Relaxed structures from a DFT study of interstitial Ru in BeO (P63mc)

They can include metastable forms and reference structures, such as a clean host or a free molecule. Learned potentials proposed many of the starting structures, and made any amorphous part.

A periodic cell (Be52O52Ru, charge -3, net moment 1 μB), relaxed in DD-RSH-CAM:
105
Lattice="6.7271 6.991 0 -2.6908 9.3213 0 4.0363 2.3303 8.741" pbc="T T T"
Be 1.346 3.937 0.029
Be 2.685 6.235 0.02
Be 5.376 6.26 0.033
Be -1.366 8.56 0.04
Be 4.001 8.566 0.027
Be 4.034 13.224 0.014
Be -0.032 1.583 0.055
Be 1.392 13.286 0.135
O 0.045 6.263 1.578
O 2.673 10.882 1.633
O 5.363 10.875 1.615
O 4.037 13.237 1.639
O 1.319 3.927 1.677
O 4.057 3.943 1.711
O 2.687 6.241 1.658
O 5.368 6.27 1.66
O -1.336 8.57 1.659
O 1.338 8.572 1.652
O 4.014 8.58 1.673
O 6.705 8.582 1.684
O -0.008 10.911 1.822
Be 5.443 12.449 2.052
Be 2.676 3.103 2.21
Be 1.348 5.46 2.187
Be 4.031 5.482 2.21
Be 0.003 7.806 2.174
Be 2.669 7.803 2.194
Be 5.372 7.823 2.214
Be 1.297 10.14 2.192
Be 4.018 10.136 2.212
Be 6.712 10.132 2.243
Be -1.318 10.154 2.211
Be 2.671 12.425 2.154
Be 4.042 14.824 2.188
O 5.555 12.478 3.563
O 2.645 12.369 3.728
O 4.038 14.941 3.747
O 1.371 5.461 3.819
O 3.997 5.485 3.81
O 0.012 7.808 3.819
O 2.675 7.789 3.839
O 5.35 7.848 3.834
O 6.758 10.104 3.842
O 2.686 3.154 3.861
O 8.068 7.807 3.865
O 1.333 10.101 3.878
O 3.989 10.128 3.851
Be 4.156 12.907 4.121
Be 6.75 13.232 4.302
Be 1.316 3.887 4.375
Be 4.047 3.922 4.399
Be 2.676 6.233 4.386
Be 5.326 6.283 4.354
Be 1.339 8.569 4.385
Be 4.014 8.591 4.401
Be 6.727 8.588 4.395
Be -0.011 10.916 4.365
Be 2.662 10.891 4.42
Be 5.373 15.579 4.39
Be 5.206 11.008 4.657
O 4.447 12.206 5.45
Ru 3.478 13.919 5.771
O 6.823 13.228 5.946
O 3.795 3.875 6.039
O 2.63 6.205 6.035
O 5.136 6.376 5.95
O 6.786 8.446 6.048
O 1.369 8.546 6.04
O 3.941 8.525 6.036
O 9.415 8.606 6.048
O 7.999 10.86 6.041
O 5.626 15.732 6.043
O 5.426 10.393 6.071
O 2.582 10.844 6.074
Be 5.348 7.796 6.54
Be 8.042 12.408 6.543
Be 5.343 12.867 6.526
Be 6.784 14.748 6.548
Be 4.012 5.436 6.568
Be 2.671 7.747 6.556
Be 8.134 7.836 6.585
Be 6.734 9.99 6.595
Be 1.307 10.091 6.577
Be 4.011 10.079 6.575
Be 9.307 10.113 6.583
Be 2.433 12.4 6.67
Be 4.694 14.854 6.926
Be 3.929 13.322 7.997
O 4.029 5.46 8.232
O 2.682 7.773 8.22
O 5.372 7.811 8.204
O 3.993 10.118 8.225
O 5.383 12.399 8.182
O 8.048 12.434 8.206
O 8.04 17.093 8.239
O 8.095 7.821 8.26
O 6.732 10.089 8.257
O 9.37 10.131 8.251
O 2.558 12.387 8.291
O 6.746 14.783 8.259
O 6.788 5.635 8.403
Be 4.043 8.582 8.711
Be 5.355 10.906 8.701
Be 6.667 13.199 8.736
Be 9.398 13.202 8.734

A periodic cell (Be52O52Ru, charge -4), relaxed in DD-RSH-CAM:
105
Lattice="6.7271 6.991 0 -2.6908 9.3213 0 4.0363 2.3303 8.741" pbc="T T T"
Be -0.031 10.915 0.011
Be 3.266 6.748 0.227
Be 5.247 10.078 0.246
Be 3.481 8.878 0.254
Ru 5.101 7.885 0.995
O 0.839 8.683 1.445
O 2.37 11.221 1.431
O 5.392 5.803 1.487
O 1.31 3.964 1.638
O 3.895 3.964 1.625
O -0.056 6.22 1.613
O -1.508 8.544 1.617
O -0.13 10.983 1.588
O 4.056 13.142 1.61
O 2.68 6.269 1.693
O 5.418 10.854 1.714
O 2.944 9.154 1.783
O 6.909 8.643 2.04
Be 1.62 9.945 2.027
Be 2.637 3.125 2.122
Be 4.026 5.449 2.138
Be 1.335 5.521 2.102
Be -0.135 7.781 2.097
Be 5.359 12.38 2.11
Be 2.608 12.514 2.087
Be 4.003 14.679 2.12
Be 4.309 9.691 2.219
Be -1.27 10.105 2.193
Be 3.232 7.735 2.27
Be 6.79 10.17 2.252
Be 5.671 8.127 2.798
O 2.693 3.122 3.816
O 1.356 5.467 3.822
O 4.068 5.463 3.825
O -0.006 7.762 3.79
O 1.412 10.075 3.757
O 2.696 12.44 3.772
O 5.382 12.435 3.816
O 4.037 14.748 3.816
O 2.775 7.747 3.893
O 8.149 7.733 3.887
O 4.105 10.079 3.885
O 6.768 10.154 3.943
O 5.54 7.771 4.208
Be 4.056 3.896 4.295
Be 1.383 8.534 4.282
Be 0.073 10.835 4.275
Be 2.723 10.862 4.27
Be 4.036 13.202 4.313
Be 6.726 13.219 4.322
Be 5.395 15.524 4.348
Be 1.37 3.934 4.383
Be 2.708 6.223 4.366
Be 5.415 6.18 4.425
Be 5.395 10.901 4.384
Be 4.07 8.549 4.455
Be 6.88 8.595 4.537
O 4.066 3.901 5.906
O 1.334 8.538 5.931
O 2.682 10.887 5.936
O 6.745 17.808 5.883
O 2.683 6.21 6.005
O 5.372 6.182 6.037
O 4.024 8.564 6.036
O 5.359 10.914 6.001
O 8.085 10.907 6.02
O 4.019 13.219 5.956
O 6.702 13.234 5.959
O 5.344 15.538 5.981
O 6.774 8.607 6.114
Be 2.719 3.054 6.388
Be 4.013 5.443 6.531
Be 8.078 7.781 6.545
Be 1.356 10.078 6.479
Be 4.004 10.106 6.525
Be 2.699 12.42 6.481
Be 5.354 12.463 6.522
Be 6.71 14.797 6.496
Be 2.673 7.771 6.583
Be 5.361 7.777 6.62
Be 6.702 10.161 6.603
Be 8.043 12.469 6.571
Be 4.014 14.762 6.556
O 9.735 9.81 7.832
O 4.016 5.346 8.135
O 5.205 7.691 8.15
O 8.061 7.786 8.128
O 2.637 7.852 8.123
O 3.929 10.098 8.106
O 2.735 12.417 8.132
O 5.294 12.511 8.104
O 7.879 12.571 8.141
O 6.659 14.879 8.095
O 8.112 17.005 8.099
O 6.681 5.475 8.171
O 6.504 10.225 8.162
Be 4.039 3.802 8.4
Be 9.471 8.366 8.605
Be 5.298 6.251 8.708
Be 3.961 8.498 8.662
Be 2.64 10.857 8.697
Be 5.159 10.917 8.695
Be 6.594 13.382 8.675
Be 8.087 15.49 8.677
Be 5.301 15.606 8.718

A periodic cell (Be52O52Ru, net moment 2 μB), relaxed in DD-RSH-CAM:
105
Lattice="6.7271 6.991 0 -2.6908 9.3213 0 4.0363 2.3303 8.741" pbc="T T T"
Be -0.034 6.234 0
Be 1.447 8.543 0.027
Be -0.899 8.779 0.044
Be 2.692 10.875 0.011
Be 0.047 10.967 0.012
Ru 4.162 15.552 1.353
O 4.875 6.413 1.456
O 1.335 3.913 1.65
O 4.044 3.932 1.648
O 6.757 8.596 1.618
O -0.657 8.871 1.569
O 5.403 10.866 1.648
O -0.035 6.237 1.657
O 2.56 6.211 1.655
O 1.539 8.54 1.663
O 4.044 8.641 1.651
O 2.691 10.869 1.66
O 0.099 11.042 1.66
O 4.012 13.005 1.701
Be 2.708 3.193 2.192
Be 1.292 5.446 2.19
Be 3.91 5.465 2.159
Be 0.191 7.782 2.209
Be 2.764 7.764 2.192
Be 5.282 7.8 2.175
Be 1.384 10.097 2.182
Be 4.038 10.128 2.196
Be 6.737 10.106 2.173
Be -1.156 10.224 2.222
Be 2.626 12.361 2.196
Be 5.413 12.362 2.189
Be 4.032 14.179 2.668
O 2.688 3.137 3.843
O 1.327 5.443 3.845
O 4.026 5.441 3.831
O 0.018 7.757 3.845
O 2.709 7.763 3.849
O 5.376 7.75 3.822
O 8.089 7.775 3.836
O 1.344 10.095 3.84
O 6.725 10.095 3.826
O 4.035 10.103 3.855
O 2.679 12.415 3.87
O 5.376 12.418 3.861
O 4.021 14.643 4.081
Be 6.72 8.542 4.344
Be 1.333 3.894 4.368
Be 4.026 3.898 4.382
Be 2.681 6.218 4.375
Be 5.346 6.213 4.406
Be 1.356 8.543 4.38
Be 4.035 8.543 4.376
Be 0.006 10.897 4.375
Be 2.676 10.857 4.396
Be 5.388 10.859 4.379
Be 6.727 13.201 4.391
Be 5.41 15.531 4.39
Be 4.033 13.094 4.539
O 4.041 3.9 6.018
O 2.68 6.222 6.022
O 5.361 6.228 6.039
O 1.332 8.535 6.009
O 4.02 8.548 6.015
O 6.695 8.551 5.986
O 9.382 8.57 5.99
O 2.672 10.87 6.048
O 5.387 10.875 6.02
O 8.058 10.893 6.003
O 6.715 13.205 6.032
O 5.385 15.538 6.018
O 4.045 13.165 6.102
Be 2.679 3.135 6.522
Be 8.026 7.77 6.511
Be 4.04 10.095 6.539
Be 6.731 10.096 6.541
Be 4.022 5.452 6.561
Be 2.673 7.779 6.553
Be 5.359 7.78 6.556
Be 1.286 10.094 6.559
Be 2.679 12.427 6.576
Be 5.397 12.41 6.596
Be 8.065 12.438 6.554
Be 4.028 14.77 6.557
Be 6.715 14.757 6.561
O 7.928 7.755 8.122
O 9.402 10.151 8.137
O 7.795 16.998 8.116
O 4.024 5.462 8.197
O 6.717 5.477 8.197
O 2.658 7.796 8.206
O 5.327 7.782 8.199
O 4.125 10.097 8.167
O 6.759 10.099 8.191
O 5.395 12.423 8.236
O 8.068 12.449 8.202
O 2.749 12.516 8.185
O 6.679 14.727 8.21
Be 9.192 8.582 8.597
Be 4.039 3.913 8.719
Be 5.362 6.24 8.736
Be 6.66 8.547 8.74
Be 8.087 10.904 8.735
Be 9.409 13.223 8.734
Be 8 15.532 8.697
Be 5.358 15.564 8.722

A periodic cell (Be52O52Ru, charge -3, net moment 1 μB), relaxed in r2SCAN with forces of up to 0.16 eV/Å left:
105
Lattice="6.7271 6.991 0 -2.6908 9.3213 0 4.0363 2.3303 8.741" pbc="T T T"
Be -0.026 1.525 0.005
Be 1.385 8.505 0.011
Be -1.402 8.555 0.02
Be 4.11 8.671 0.03
Be 0.028 10.752 0.021
Be 5.402 10.962 0.006
Be 3.905 13.247 0.027
Be -0.256 6.284 0.112
Be 1.988 3.781 0.377
Be 1.229 5.331 1.468
O 2.687 6.231 1.624
O 4.038 3.833 1.706
O 5.345 6.191 1.658
O -0.125 6.277 1.747
O -1.39 8.534 1.668
O 1.319 8.521 1.679
O 6.718 8.506 1.667
O 4.07 8.574 1.694
O 0.026 10.807 1.682
O 2.685 10.856 1.662
O 5.388 10.892 1.679
O 3.98 13.197 1.688
O 1.411 3.691 1.854
Be 2.678 7.735 2.127
Be 3.962 5.415 2.182
Be 5.364 7.744 2.179
Be -0.019 7.766 2.236
Be 1.363 10.049 2.199
Be -1.339 10.065 2.17
Be 4.05 10.11 2.191
Be 6.726 10.075 2.203
Be 2.679 12.4 2.217
Be 5.352 12.424 2.242
Be 4.001 14.742 2.194
Be 2.735 3.018 2.332
O 4 5.393 3.816
O 2.669 7.74 3.796
O 5.373 7.729 3.809
O 8.12 7.715 3.776
O 1.366 10.064 3.849
O 4.029 10.105 3.821
O 6.695 10.079 3.829
O 4.036 14.724 3.821
O 2.714 3.041 3.918
O -0.008 7.752 3.871
O 2.687 12.399 3.862
O 5.355 12.402 3.878
O 1.309 5.396 3.962
Be 6.782 8.523 4.248
Be 2.619 6.167 4.339
Be 5.355 6.156 4.344
Be 3.993 8.534 4.294
Be 1.316 3.886 4.419
Be 4.028 3.855 4.401
Be 1.349 8.505 4.383
Be 0.019 10.825 4.398
Be 2.696 10.849 4.4
Be 5.383 10.843 4.411
Be 4.03 13.176 4.403
Be 6.745 13.155 4.384
Be 5.374 15.5 4.375
O 6.908 8.492 5.766
O 5.382 6.057 5.909
O 3.981 8.603 5.877
O 4.023 3.825 6.015
O 2.651 6.203 5.983
O 1.329 8.524 6.014
O 5.364 10.846 6.041
O 2.677 10.858 6.04
O 4.028 13.149 6.03
O 5.373 15.484 6.009
O 6.759 17.82 6.016
O 8.081 10.842 6.062
O 6.695 13.185 6.06
Be 5.489 8.043 6.283
Be 3.967 5.398 6.528
Be 8.094 7.727 6.501
Be 2.661 3.08 6.571
Be 2.728 7.737 6.583
Be 1.344 10.066 6.574
Be 4.038 10.071 6.607
Be 2.675 12.408 6.572
Be 5.379 12.381 6.587
Be 8.061 12.4 6.57
Be 4.005 14.721 6.579
Be 6.717 14.729 6.569
Be 6.64 9.975 6.803
O 5.745 8.781 7.632
Ru 4.805 7.058 7.98
O 3.816 5.257 8.143
O 8.157 7.746 8.134
O 2.452 7.89 8.215
O 9.411 10.068 8.224
O 2.667 12.414 8.225
O 5.369 12.386 8.225
O 8.094 12.552 8.224
O 4.206 14.517 8.209
O 6.684 14.76 8.22
O 8.023 17.119 8.227
O 3.928 10.157 8.257
O 6.855 10.483 8.29
Be 6.672 8.125 8.708
Be 9.376 8.561 8.737
Be 6.716 13.193 8.73
Be 5.373 15.534 8.731

A periodic cell (Be52O52Ru, charge -3, net moment 1 μB), relaxed in r2SCAN with forces of up to 0.15 eV/Å left:
105
Lattice="6.7271 6.991 0 -2.6908 9.3213 0 4.0363 2.3303 8.741" pbc="T T T"
Be 0.024 1.51 0.022
Be 1.365 3.863 0.018
Be 2.722 6.222 0.035
Be -1.331 8.518 0.005
Be 1.342 8.526 0.05
Be 0.045 10.842 0.03
Be 1.371 13.176 0.041
Be 4.042 13.164 0.005
Be 2.753 10.713 0.246
O 3.342 9.361 1.108
Ru 4.37 7.682 1.427
O 5.439 5.931 1.581
O 5.445 10.934 1.581
O 1.328 3.843 1.669
O 3.942 3.963 1.675
O 2.468 6.071 1.661
O -0.056 6.187 1.667
O -1.352 8.514 1.667
O 1.23 8.485 1.702
O 7.023 8.569 1.658
O 0.028 10.841 1.669
O 2.412 11.186 1.712
O 4.054 13.182 1.662
Be 2.698 3.087 2.181
Be 1.237 5.349 2.203
Be 3.983 5.499 2.191
Be -0.048 7.725 2.202
Be 4.384 9.839 2.163
Be -1.225 10.049 2.21
Be 1.403 10.114 2.196
Be 6.726 10.086 2.173
Be 5.344 12.402 2.175
Be 2.628 12.551 2.219
Be 4.052 14.715 2.194
Be 2.498 7.594 2.283
Be 5.795 8.265 2.568
Be 4.074 8.391 3.651
O 2.714 3.085 3.849
O 4.02 10.104 3.813
O 5.375 12.387 3.838
O 1.322 5.39 3.865
O 4.048 5.442 3.858
O -0.027 7.73 3.859
O 2.573 7.707 3.91
O 8.14 7.733 3.878
O 1.362 10.066 3.863
O 6.767 10.07 3.889
O 2.696 12.462 3.883
O 4.065 14.717 3.862
O 5.579 7.712 4.048
Be 2.718 10.85 4.331
Be 1.367 3.855 4.382
Be 4.055 3.889 4.379
Be 2.702 6.198 4.376
Be 5.424 6.184 4.408
Be 1.326 8.524 4.414
Be 0.05 10.847 4.38
Be 5.355 10.815 4.364
Be 4.05 13.175 4.392
Be 6.705 13.173 4.372
Be 5.391 15.5 4.4
Be 6.83 8.529 4.506
O 4.071 3.871 6.01
O 2.756 6.207 5.976
O 1.345 8.52 6.043
O 2.709 10.857 6.017
O 5.383 10.863 5.998
O 8.102 10.856 6.012
O 4.063 13.18 6.044
O 6.719 13.194 5.992
O 5.393 15.504 6.038
O 6.758 17.828 6.011
O 5.416 6.166 6.062
O 4.067 8.529 6.146
O 6.789 8.528 6.081
Be 8.118 12.471 6.439
Be 2.741 3.072 6.54
Be 2.752 7.778 6.536
Be 4.052 10.041 6.548
Be 6.714 10.079 6.519
Be 4.065 5.413 6.564
Be 8.105 7.732 6.582
Be 5.372 7.76 6.564
Be 1.383 10.068 6.558
Be 2.717 12.394 6.566
Be 5.408 12.4 6.584
Be 4.058 14.729 6.594
Be 6.744 14.728 6.613
O 8.177 12.559 7.963
O 9.567 10.014 8.099
O 6.641 10.086 8.091
O 4.073 5.407 8.201
O 6.747 5.401 8.234
O 5.398 7.728 8.222
O 8.077 7.708 8.176
O 2.714 7.766 8.2
O 4.039 10.089 8.231
O 2.745 12.398 8.206
O 5.401 12.396 8.217
O 6.741 14.766 8.219
O 8.125 17.041 8.182
Be 7.876 11.106 8.493
Be 4.048 8.527 8.729
Be 9.439 8.462 8.714
Be 9.451 13.211 8.684
